Relaxed structures: GaSe

In GaSe, one Se atom in 16 was replaced by Ni or Ge. All runs used one cell of 32 atoms, in which the atoms and the lattice relaxed.

GaSe (P63/mmc), relaxed in r2SCAN+rVV10:
{"group": "P6_3/mmc", "cell": {"a": 3.755, "c": 16.185}, "sites": [["Ga", "4f", "1/3", "2/3", 0.1749], ["Se", "4f", "1/3", "2/3", 0.6034]]}

Ni substituting for Se in GaSe (P63/mmc), 1 in 16, relaxed in r2SCAN+rVV10:
{"group": "P3m1", "cell": {"a": 7.468, "c": 15.784}, "sites": [["Ga", "1a", 0, 0, 0.1758], ["Ga", "1a", 0, 0, 0.3288], ["Ga", "1c", "2/3", "1/3", 0.6676], ["Ga", "1c", "2/3", "1/3", 0.8203], ["Ga", "3d", 0.0002, 0.5001, 0.3343], ["Ga", "3d", 0.0019, 0.5009, 0.1799], ["Ga", "3d", 0.1493, 0.2986, 0.6657], ["Ga", "3d", 0.162, 0.324, 0.8207], ["Ni", "1a", 0, 0, 0.5792], ["Se", "1a", 0, 0, 0.9019], ["Se", "1c", "2/3", "1/3", 0.1072], ["Se", "1c", "2/3", "1/3", 0.4065], ["Se", "3d", 0.0016, 0.5008, 0.8924], ["Se", "3d", 0.0023, 0.5012, 0.5987], ["Se", "3d", 0.1634, 0.3268, 0.4077], ["Se", "3d", 0.1678, 0.3356, 0.1047]]}

Ni substituting for Se in GaSe (P63/mmc), 1 in 16, relaxed in rVV10:
{"group": "P3m1", "cell": {"a": 7.653, "c": 15.854}, "sites": [["Ga", "1a", 0, 0, 0.1734], ["Ga", "1a", 0, 0, 0.3286], ["Ga", "1c", "2/3", "1/3", 0.6671], ["Ga", "1c", "2/3", "1/3", 0.822], ["Ga", "3d", 0.0004, 0.5002, 0.3342], ["Ga", "3d", 0.0017, 0.5008, 0.1775], ["Ga", "3d", 0.1505, 0.301, 0.6658], ["Ga", "3d", 0.1625, 0.3249, 0.8233], ["Ni", "1a", 0, 0, 0.5809], ["Se", "1a", 0, 0, 0.905], ["Se", "1c", "2/3", "1/3", 0.1035], ["Se", "1c", "2/3", "1/3", 0.4071], ["Se", "3d", 0.0008, 0.5004, 0.8959], ["Se", "3d", 0.0022, 0.5011, 0.5974], ["Se", "3d", 0.1632, 0.3264, 0.4087], ["Se", "3d", 0.1678, 0.3356, 0.1014]]}

Ge substituting for Se in GaSe (P63/mmc), 1 in 16, relaxed in r2SCAN+rVV10:
{"group": "P3m1", "cell": {"a": 7.585, "c": 15.819}, "sites": [["Ga", "1a", 0, 0, 0.1739], ["Ga", "1a", 0, 0, 0.3272], ["Ga", "1c", "2/3", "1/3", 0.6701], ["Ga", "1c", "2/3", "1/3", 0.824], ["Ga", "3d", 0.0003, 0.5001, 0.3296], ["Ga", "3d", 0.0008, 0.5004, 0.1755], ["Ga", "3d", 0.1673, 0.3346, 0.823], ["Ga", "3d", 0.1699, 0.3398, 0.6674], ["Ge", "1a", 0, 0, 0.6215], ["Se", "1a", 0, 0, 0.8948], ["Se", "1c", "2/3", "1/3", 0.104], ["Se", "1c", "2/3", "1/3", 0.4007], ["Se", "3d", 0.0002, 0.5001, 0.5986], ["Se", "3d", 0.1653, 0.3305, 0.4012], ["Se", "3d", 0.1672, 0.3343, 0.1031], ["Se", "3d", 0.5004, 0.0009, 0.8961]]}

Ge substituting for Se in GaSe (P63/mmc), 1 in 16, relaxed in rVV10:
{"group": "P3m1", "cell": {"a": 7.765, "c": 15.847}, "sites": [["Ga", "1a", 0, 0, 0.1722], ["Ga", "1a", 0, 0, 0.3281], ["Ga", "1c", "2/3", "1/3", 0.6699], ["Ga", "1c", "2/3", "1/3", 0.8263], ["Ga", "3d", 0.0002, 0.5001, 0.3309], ["Ga", "3d", 0.0009, 0.5004, 0.174], ["Ga", "3d", 0.1666, 0.3333, 0.8246], ["Ga", "3d", 0.1673, 0.3346, 0.6657], ["Ge", "1a", 0, 0, 0.6125], ["Se", "1a", 0, 0, 0.8988], ["Se", "1c", "2/3", "1/3", 0.1013], ["Se", "1c", "2/3", "1/3", 0.4032], ["Se", "3d", 0.0003, 0.5001, 0.5975], ["Se", "3d", 0.165, 0.33, 0.4037], ["Se", "3d", 0.1672, 0.3344, 0.1003], ["Se", "3d", 0.5004, 0.0008, 0.8992]]}
